Relaxed structures: VTe2

Shear strain was applied to VTe2 between [1-100] and [0001]. The strain is the decrease of the right angle between them, in hundredths of a radian. Only the atoms relaxed in the strained cells.

VTe2 (P-3m1), +1.2% shear strain between [1-100] and [0001], spin-polarized, relaxed in rVV10 (our DFT code):
{"group": "C2/m", "cell": {"a": 6.501, "b": 3.753, "c": 6.533, "beta": 90.69}, "sites": [["Te", "4i", 0.1693, 0.5, 0.2571], ["V", "2a", 0, 0, 0]]}

VTe2 (P-3m1), +1.2% shear strain between [1-100] and [0001], spin-polarized, relaxed in r2SCAN+D3(BJ) (our DFT code) (doubtful: the cells may be in different spin or electronic states, so their differences needn't come from the stated change):
{"group": "C2/m", "cell": {"a": 6.404, "b": 3.697, "c": 6.491, "beta": 90.69}, "sites": [["Te", "4i", 0.1686, 0.5, 0.2565], ["V", "2a", 0, 0, 0]]}

VTe2 (P-3m1), +2.4% shear strain between [1-100] and [0001], spin-polarized, relaxed in rVV10 (our DFT code):
{"group": "C2/m", "cell": {"a": 6.502, "b": 3.753, "c": 6.533, "beta": 91.38}, "sites": [["Te", "4i", 0.172, 0.5, 0.257], ["V", "2a", 0, 0, 0]]}

VTe2 (P-3m1), +2.4% shear strain between [1-100] and [0001], spin-polarized, relaxed in LDA (VASP) (doubtful):
{"group": "C2/m", "cell": {"a": 6.122, "b": 3.534, "c": 6.354, "beta": 91.38}, "sites": [["Te", "4i", 0.1721, 0.5, 0.2648], ["V", "2a", 0, 0, 0]]}

VTe2 (P-3m1), +2.4% shear strain between [1-100] and [0001], spin-polarized, relaxed in r2SCAN+D3(BJ) (our DFT code) (doubtful: the cells may be in different spin or electronic states, so their differences needn't come from the stated change):
{"group": "C2/m", "cell": {"a": 6.405, "b": 3.697, "c": 6.491, "beta": 91.38}, "sites": [["Te", "4i", 0.1713, 0.5, 0.2565], ["V", "2a", 0, 0, 0]]}

VTe2 (P-3m1), +2.4% shear strain between [1-100] and [0001], spin-polarized, relaxed in HSE06+D3(BJ) (our DFT code):
{"group": "C2/m", "cell": {"a": 6.274, "b": 3.622, "c": 6.296, "beta": 91.38}, "sites": [["Te", "4i", 0.1717, 0.5, 0.2674], ["V", "2a", 0, 0, 0]]}

VTe2 (P-3m1), +3.6% shear strain between [1-100] and [0001], spin-polarized, relaxed in rVV10 (our DFT code):
{"group": "C2/m", "cell": {"a": 6.502, "b": 3.753, "c": 6.534, "beta": 92.06}, "sites": [["Te", "4i", 0.1748, 0.5, 0.257], ["V", "2a", 0, 0, 0]]}

VTe2 (P-3m1), +3.6% shear strain between [1-100] and [0001], spin-polarized, relaxed in LDA (VASP) (doubtful):
{"group": "C2/m", "cell": {"a": 6.122, "b": 3.534, "c": 6.355, "beta": 92.06}, "sites": [["Te", "4i", 0.1749, 0.5, 0.2648], ["V", "2a", 0, 0, 0]]}

VTe2 (P-3m1), +3.6% shear strain between [1-100] and [0001], spin-polarized, relaxed in r2SCAN+D3(BJ) (our DFT code) (doubtful: the cells may be in different spin or electronic states, so their differences needn't come from the stated change):
{"group": "C2/m", "cell": {"a": 6.405, "b": 3.697, "c": 6.492, "beta": 92.06}, "sites": [["Te", "4i", 0.1741, 0.5, 0.2565], ["V", "2a", 0, 0, 0]]}

VTe2 (P-3m1), +3.6% shear strain between [1-100] and [0001], spin-polarized, relaxed in HSE06+D3(BJ) (our DFT code):
{"group": "C2/m", "cell": {"a": 6.274, "b": 3.622, "c": 6.296, "beta": 92.06}, "sites": [["Te", "4i", 0.1743, 0.5, 0.2673], ["V", "2a", 0, 0, 0]]}
